Relaxed structures: Ge3Bi2Te6

In Ge3Bi2Te6, one Te atom in 18 (site 4 of 6) was replaced by Se, Sb or I. All runs used one cell of 33 atoms, in which the atoms and the lattice relaxed.

Ge3Bi2Te6 (Cm), relaxed in r2SCAN+rVV10:
{"group": "Cm", "cell": {"a": 7.343, "b": 4.243, "c": 21.694, "beta": 96.45}, "sites": [["Bi", "2a", 0.0008, 0, 0.0024], ["Bi", "2a", 0.2687, 0, 0.806], ["Ge", "2a", 0.0408, 0.5, 0.6217], ["Ge", "2a", 0.2288, 0.5, 0.1867], ["Ge", "2a", 0.4511, 0, 0.3536], ["Te", "2a", 0.0838, 0, 0.2517], ["Te", "2a", 0.1351, 0.5, 0.9052], ["Te", "2a", 0.186, 0, 0.5575], ["Te", "2a", 0.3057, 0.5, 0.4176], ["Te", "2a", 0.3624, 0, 0.0871], ["Te", "2a", 0.4075, 0.5, 0.7225]]}

Se substituting for Te (site 4 of 6) in Ge3Bi2Te6 (Cm), 1 in 18, relaxed in r2SCAN+rVV10:
33
Lattice="-0.0013 7.3229 -0.0007 6.3412 -3.6626 -0.0007 -2.1099 -1.2182 -21.5195" pbc="T T T"
Bi 4.232 -4.816 -21.507
Bi 2.173 -1.251 -21.507
Bi -0.054 2.41 -21.506
Se 4.231 -2.44 -19.498
Te 2.117 1.222 -19.477
Te 0.003 4.884 -19.477
Bi 4.23 -0.059 -17.415
Bi -0.049 0.032 -17.414
Bi 2.168 3.693 -17.415
Te 2.08 -1.198 -15.606
Te 4.229 2.4 -15.607
Te 0.038 2.463 -15.606
Ge 4.231 -2.44 -13.418
Ge 2.116 1.222 -13.408
Ge 0.002 4.884 -13.408
Te 0.001 0.002 -12.021
Te 4.23 -0.001 -12.021
Te 2.118 3.664 -12.021
Te 2.115 -1.221 -8.987
Te -0.001 2.44 -8.988
Te 4.227 2.442 -8.988
Ge 4.229 -2.441 -7.601
Ge 2.113 1.221 -7.604
Ge -0.001 4.881 -7.604
Te 0.001 0.004 -5.393
Te 4.231 -0.002 -5.394
Te 2.11 3.659 -5.393
Ge 2.114 -1.22 -3.99
Ge -0.001 2.441 -3.98
Ge 4.227 2.44 -3.991
Te 4.193 -2.462 -1.818
Te 2.148 1.2 -1.818
Te -0.001 4.922 -1.818

Se substituting for Te (site 4 of 6) in Ge3Bi2Te6 (Cm), 1 in 18, relaxed in rVV10:
33
Lattice="-0.0022 7.4999 -0.0006 6.494 -3.7519 -0.0006 -2.1612 -1.2478 -21.783" pbc="T T T"
Bi 4.333 -4.93 -21.739
Bi 2.228 -1.284 -21.739
Bi -0.059 2.466 -21.737
Se 4.332 -2.5 -19.713
Te 2.167 1.251 -19.695
Te 0.001 5.002 -19.695
Bi 4.331 -0.066 -17.609
Bi -0.055 0.034 -17.608
Bi 2.222 3.783 -17.609
Te 2.13 -1.229 -15.788
Te 0.036 2.521 -15.786
Te 4.329 2.458 -15.788
Ge 4.332 -2.5 -13.503
Ge 2.166 1.25 -13.491
Ge 0 5.001 -13.491
Te -0.001 0.002 -12.082
Te 4.33 -0.003 -12.082
Te 2.167 3.751 -12.083
Te 2.167 -1.251 -9.216
Te -0.001 2.5 -9.215
Te 4.329 2.501 -9.216
Ge 4.33 -2.501 -7.808
Ge 2.164 1.25 -7.81
Ge -0.001 5 -7.81
Te 0.002 0.004 -5.492
Te 4.333 -0.002 -5.493
Te 2.161 3.748 -5.491
Ge 2.166 -1.25 -4.064
Ge -0.001 2.5 -4.053
Ge 4.329 2.499 -4.065
Te 4.294 -2.522 -1.799
Te 2.2 1.229 -1.8
Te -0.001 5.041 -1.8

Sb substituting for Te (site 4 of 6) in Ge3Bi2Te6 (Cm), 1 in 18, relaxed in r2SCAN+rVV10:
33
Lattice="0.0013 7.3458 -0.0005 6.3623 -3.6717 -0.0005 -2.1188 -1.2233 -21.3989" pbc="T T T"
Sb 4.243 -2.447 -19.376
Te 2.124 1.227 -19.372
Te 0.004 4.898 -19.372
Bi 4.246 -0.059 -17.308
Bi -0.05 0.033 -17.307
Bi 2.179 3.706 -17.305
Te 2.128 -1.222 -15.471
Te 0.001 2.449 -15.472
Te 4.248 2.454 -15.472
Ge 4.246 -2.445 -13.328
Ge 2.126 1.228 -13.297
Ge 0.006 4.9 -13.297
Te 0.007 0.001 -11.92
Te 4.247 0.006 -11.921
Te 2.125 3.675 -11.92
Te 2.119 -1.226 -8.957
Te -0.003 2.447 -8.959
Te 4.24 2.449 -8.957
Ge 4.241 -2.448 -7.577
Ge 2.118 1.224 -7.578
Ge -0.001 4.895 -7.578
Te -0.001 -0.003 -5.375
Te 4.239 0.002 -5.375
Te 2.12 3.672 -5.376
Ge 2.121 -1.225 -3.968
Ge 4.241 2.45 -3.968
Ge -0.001 2.448 -3.926
Te 4.247 -2.445 -1.867
Te 2.114 1.228 -1.869
Te 0 4.889 -1.869
Bi 4.299 -0.031 -0.007
Bi 0.001 0.065 -0.007
Bi 2.063 3.64 -0.007

Sb substituting for Te (site 4 of 6) in Ge3Bi2Te6 (Cm), 1 in 18, relaxed in rVV10:
33
Lattice="0.0009 7.5217 -0.0006 6.5144 -3.7601 -0.0006 -2.1687 -1.2521 -21.7294" pbc="T T T"
Bi 4.346 -4.945 -21.71
Bi 2.233 -1.286 -21.71
Bi -0.056 2.475 -21.71
Sb 4.346 -2.505 -19.655
Te 2.175 1.256 -19.652
Te 0.004 5.016 -19.652
Bi 4.347 -0.059 -17.556
Bi -0.05 0.033 -17.555
Bi 2.23 3.794 -17.556
Te 2.178 -1.252 -15.708
Te 0.003 2.509 -15.709
Te 4.348 2.512 -15.709
Ge 4.347 -2.504 -13.461
Ge 2.176 1.256 -13.436
Ge 0.005 5.017 -13.436
Te 0.007 0.001 -12.036
Te 4.348 0.007 -12.037
Te 2.174 3.762 -12.037
Te 2.171 -1.255 -9.189
Te -0.002 2.506 -9.19
Te 4.342 2.508 -9.19
Ge 4.343 -2.507 -7.789
Ge 2.17 1.254 -7.79
Ge 0 5.013 -7.79
Te -0.001 -0.003 -5.487
Te 4.34 0.001 -5.488
Te 2.172 3.761 -5.488
Ge 2.171 -1.254 -4.058
Ge 4.343 2.507 -4.059
Ge -0.001 2.507 -4.021
Te 4.346 -2.505 -1.853
Te 2.166 1.256 -1.853
Te -0.001 5.009 -1.853

I substituting for Te (site 4 of 6) in Ge3Bi2Te6 (Cm), 1 in 18, relaxed in r2SCAN+rVV10:
33
Lattice="-0.0016 7.2961 -0.0014 6.3178 -3.6494 -0.0014 -2.0978 -1.2112 -21.9309" pbc="T T T"
Te 2.113 1.22 -19.855
Te 0.006 4.868 -19.855
I 4.219 -2.429 -19.847
Bi 0.114 -0.058 -17.576
Bi 4.218 0.127 -17.578
Bi 2.003 3.589 -17.576
Te 2.141 -1.231 -15.754
Te -0.026 2.417 -15.755
Te 4.216 2.469 -15.755
Ge 4.216 -2.43 -13.555
Ge 2.11 1.218 -13.608
Ge 0.003 4.867 -13.608
Te 0.005 0.002 -12.191
Te 4.216 0.002 -12.193
Te 2.109 3.65 -12.193
Te 0.002 2.434 -9.151
Te 4.213 2.431 -9.15
Te 2.107 -1.215 -9.149
Ge 4.214 -2.432 -7.759
Ge 2.107 1.217 -7.756
Ge 0.001 4.865 -7.756
Te 0.002 -0.002 -5.561
Te 4.21 0.002 -5.563
Te 2.11 3.65 -5.563
Ge 0.001 2.433 -4.188
Ge 2.108 -1.215 -4.123
Ge 4.213 2.432 -4.125
Te 4.243 -2.415 -2.003
Te 2.078 1.233 -2.004
Te 0.001 4.832 -2.004
Bi 4.097 0.065 -0.158
Bi 2.22 3.714 -0.16
Bi -0.002 7.164 -0.158

I substituting for Te (site 4 of 6) in Ge3Bi2Te6 (Cm), 1 in 18, relaxed in rVV10:
33
Lattice="0.0063 7.5099 0.0016 6.5069 -3.7495 0.0016 -2.179 -1.258 -22.0109" pbc="T T T"
I 4.331 -2.504 -19.892
Te 2.165 1.249 -19.902
Te -0.003 5.003 -19.902
Bi 0.092 -0.06 -17.618
Bi 4.334 0.113 -17.616
Bi 2.07 3.697 -17.617
Te 2.192 -1.268 -15.815
Te -0.029 2.485 -15.816
Te 4.338 2.536 -15.814
Ge 2.169 1.252 -13.569
Ge 0.001 5.005 -13.569
Ge 4.335 -2.501 -13.53
Te -0.002 -0.001 -12.15
Te 4.338 0.002 -12.149
Te 2.171 3.756 -12.148
Te 2.163 -1.252 -9.311
Te -0.002 2.501 -9.313
Te 4.337 2.502 -9.309
Ge 4.333 -2.503 -7.909
Ge 2.166 1.251 -7.906
Ge 0 5.004 -7.906
Te -0.004 -0.004 -5.611
Te 4.334 0.002 -5.61
Te 2.171 3.756 -5.61
Ge 2.165 -1.251 -4.17
Ge -0.001 2.502 -4.222
Ge 4.339 2.505 -4.169
Te 4.363 -2.485 -1.939
Te 2.143 1.268 -1.94
Te 0.003 4.975 -1.94
Bi 4.233 0.066 -0.112
Bi 2.281 3.819 -0.112
Bi 0.007 7.386 -0.112
